Crystal record: AgInTe2 (Pca21)

This crystal was derived from AgInTe2 (Pna21; itself a constructed crystal) by rearranging the Ag and In atoms into a pattern of space group Pca21.

We optimised the atoms and lattice with plane-wave r2SCAN in VASP, keeping the symmetry. We then ran G0W0@HSE06 (VASP) on the result. For comparison we relaxed it with PBEsol (VASP).

Computing times, on virtual CPUs of a shared Intel Xeon server
Method | k-points | One run
r2SCAN (VASP) | 4×3×4 | 3.3 min on 8 CPUs
PBEsol (VASP) | 4×3×4 | 5.6 min on 2 CPUs
mBJ (VASP) | 4×3×4 | 4.2 min on 4 CPUs
HLE17 (VASP) | 4×3×4 | 6.4 min on 4 CPUs
HSE06 (VASP) | 2×2×2 | 3.5 min on 16 CPUs
B1WC (VASP) | 2×2×2 | 3.5 min on 16 CPUs
G0W0@HSE06 (VASP) | 1×1×1 | 11 min on 12 CPUs
evGW0@r2SCAN (VASP) | 1×1×1 | 8.8 min on 12 CPUs
One run is the wall time to compute the 16-atom cell from scratch, at fixed geometry with those k-points, plus any analysis of its bands, orbitals and charges, which differs between methods.

The G0W0@HSE06 gap is rough, as its basis and k-mesh aren't fully converged. Spin-orbit coupling is left out of the properties listed below, though the crystal holds Te. Optical values are for the mean permittivity over polarisations, from direct transitions, broadened by 0.1 eV or more, and lack excitons, local fields and phonons. They have a k-mesh of their own (6×4×6), which can leave them a few per cent off. For G0W0@HSE06 they come from the transitions of r2SCAN, all moved by the difference between the direct gaps, which can jump by a few tenths of an eV where that gap changes its k-point or its bands. The onset of absorption is not the band gap. In tests on known crystals, it was typically 23% too low in PBEsol and 8% too low in r2SCAN. A review of the runs doubts the band gap and onset of strong absorption (10 per μm) from G0W0@HSE06 (VASP), as the run may have ended in a false, metastable or unconverged electronic or spin state.

Band gap (eV): r2SCAN gives 0.13, G0W0@HSE06 gives 0.55, PBEsol gives 0.00
Formation energy (eV/atom): r2SCAN gives −0.311, PBEsol gives −0.162
Volume per atom (Å³): r2SCAN gives 34.38, PBEsol gives 33.25
Onset of strong absorption (10 per μm), in eV: r2SCAN gives 1.51, G0W0@HSE06 gives 1.78

The r2SCAN gap is so narrow that the bands may be crossed or inverted. The self-consistent evGW0@r2SCAN in the program VASP gives a band gap of 0.22 eV.

A sample of this composition has been made, with a cell that fits I-42d (Guehne et al., 2022).

At 0 K, the machine-learned potential SevenNet-l3i5 finds no imaginary vibration in a supercell of 64 atoms. In r2SCAN another ordering, of space group Pna21, lies 60 meV/atom lower.

data_AgInTe2
_symmetry_space_group_name_H-M 'Pca21'
_symmetry_Int_Tables_number 29
_cell_length_a 7.909
_cell_length_b 9.186
_cell_length_c 7.571
_cell_angle_alpha 90
_cell_angle_beta 90
_cell_angle_gamma 90
loop_
_atom_site_label
_atom_site_fract_x
_atom_site_fract_y
_atom_site_fract_z
Ag1 0.403 0.6223 0.4876
In1 0.0746 0.1347 0.0136
Te1 0.4216 0.131 0.1294
Te2 0.421 0.6169 0.1236